Cd3ZnF8 (Cmmm)

Cd3ZnF8 was modelled from Mg3ZnF8 (Cmmm; itself made from MgF2 by substitution) by replacing Mg by Cd.

Structure relaxed by PBEsol in the program VASP. Also run on that structure: the hybrid HSE06@PBE (GPAW) and GLLB-SC (GPAW). Relaxed separately: the machine-learned potential SevenNet-l3i5.

Computing times, on virtual CPUs of a shared server
Method | k-points | One run
PBEsol (VASP) | 6×6×5 | not given
GLLB-SC (GPAW) | 6×6×5 | 2.5 min on 2 CPUs
HSE06@PBE (GPAW) | 4×4×3 | 5.1 min on 4 CPUs
SevenNet-l3i5 | n/a | 1 s on 1 CPU
One run is the wall time to compute the 12-atom cell from scratch, at fixed geometry with those k-points, plus any analysis of its bands, orbitals and charges, which differs between methods.

{"space_group": "Cmmm (No. 65)", "abc_angstrom": [7.102, 7.11, 6.827], "angles": [90, 90, 90], "sites": [["F", "8o", 0.3135, 0, 0.2691], ["F", "4i", 0, 0.1919, 0], ["F", "4j", 0, 0.2131, 0.5], ["Cd", "2b", 0, 0.5, 0], ["Cd", "4k", 0, 0, 0.259], ["Zn", "2c", 0, 0.5, 0.5]]}

Zn has 6 F at 2.04 to 2.06 Å; Cd has 6 F at 2.19 to 2.26 Å.

Property | Method and value
Band gap (eV) | PBEsol gives 2.71, HSE06@PBE gives 5.09, GLLB-SC gives 5.87
Formation energy (eV/atom) | PBEsol gives −2.173, SevenNet-l3i5 gives −2.255
Volume per atom (Å³) | PBEsol gives 14.36, SevenNet-l3i5 gives 15.03
Bulk modulus (GPa) | SevenNet-l3i5 gives 82
Harmonic-mean electron mass (m_e) | PBEsol gives 0.420, GLLB-SC gives 0.516

In PBEsol the valence edge is mainly F p and Zn d; the conduction edge is mainly Cd s and F s.

At 0 K, SevenNet-l3i5 finds no imaginary vibration in a supercell of 48 atoms.